Crystal record: WNi2Al (P4/mmm)

This crystal was built from WNi2Cu (P4/mmm) by replacing Cu by Al.

Our DFT code relaxed the cell in r2SCAN, with our DFT code's soft PAW datasets, plane waves to 500 eV, Gaussian smearing of 0.1 eV. A copy was also relaxed with PBEsol (our DFT code).

Computing times, on virtual CPUs of a shared AMD EPYC server
Method | k-points | One run
r2SCAN (our DFT code) | 13×13×5 | 24 s on 1 CPU
PBEsol (our DFT code) | 13×13×5 | 14 s on 1 CPU
r2SCAN-L (VASP) | 13×13×5 | not given
r2SCAN+rVV10 (our DFT code) | 13×13×5 | 14 s on 1 CPU
HSE06 (our DFT code) | 11×11×4 | 40 s on 2 CPUs
HSE12+SOC (our DFT code) | 11×11×4 | 72 s on 8 CPUs
RPA@r2SCAN (VASP) | n/a | not given
PBEsol+DMFT (w2dynamics) | 22×22×10 | not given
One run is the wall time to compute the 4-atom cell from scratch, at fixed geometry with those k-points, plus any analysis of its bands, orbitals and charges, which differs between methods. The RPA's time for a cell covers about twenty starts of its program, on the primitive cell and several k-meshes, which count as one run. DMFT's k-points and times are for primitive cells, which can have fewer atoms, and one run covers its bands and all the iterations of its loop.

The properties listed below are for a state with no moment on Ni. The plasma energy is the unscreened one, from the bands' slopes on the Fermi surface, which was sampled on a fine grid of its own, and not on the k-mesh. It is not the plasmon's energy, which is shifted by transitions between bands. Among metals that have been measured, Drude fits to optical data mostly come within 10% of such values for simple and noble metals. They are up to about 40% lower for transition metals and their compounds, and lower still for strongly correlated ones. The mean over directions is a root mean square. Spin-orbit coupling can matter with W: in tests on metals with 5d elements, it lowered the plasma energy by 5% typically and 17% at most. The resistivity is only the part that phonons cause in a perfect, ordered crystal, by the Boltzmann equation with harmonic phonons and no thermal expansion. In tests, half of 74 compounds measured 1.1 to 2 times r2SCAN's value, or 1.2 to 2.1 times PBEsol's, in part from their defects. A quarter measured more, carbides often several times as much, and a few about a third less than was computed. Spin-orbit coupling is left out, and can matter with W: in tests with Ta, W, Re, Ir and Pt, leaving it out put the resistivity 4 to 36% low. The mean over directions is the inverse of the mean conductivity, and is near a polycrystal's value.

The crystal is tetragonal (P4/mmm). Its primitive cell in POSCAR format:
WNi2Al
1.0
2.7087 0 0
0 2.7087 0
0 0 6.7299
Ni Al W
2 1 1
Direct
0.5 0.5 0.2709
0.5 0.5 0.7291
0 0 0.5
0 0 0

Property | Method and value
Formation energy (eV/atom) | r2SCAN gives −0.267, PBEsol gives −0.303
Volume per atom (Å³) | r2SCAN gives 12.34, PBEsol gives 12.28
Resistivity from phonons at 300 K (mean over directions), in μΩ cm | r2SCAN gives 19.18, PBEsol gives 17.76
Drude plasma energy (mean over directions), in eV | r2SCAN gives 5.93, PBEsol gives 5.92

It has no band gap in r2SCAN, and the states at the Fermi level are mainly Ni d and W d. It has none in HSE06 or HSE12+SOC either. The force field EAM has no result, as it relaxes the parent to another structure. Dynamical mean-field theory (PBEsol+DMFT in w2dynamics; U = 8.5 eV and J = 0.93 eV on Ni d) describes the paramagnet at 600 K. Such results depend on U and J. The paramagnet is a Fermi liquid. It has a mass enhancement of 1.2 and no large unscreened d moment.

At 0 K, r2SCAN finds no imaginary vibration in a supercell of 200 atoms. The RPA's numerical error is about 5 meV per atom in a crystal with a clear gap and 15 in one without, or at times three times that, so it doesn't resolve smaller differences. Its formation energies count from magnetic elements whose own energies can be 0.1 to 0.2 eV per atom off. In RPA@r2SCAN (VASP), at the r2SCAN geometry, this crystal's formation energy from the elements is −0.230 eV/atom.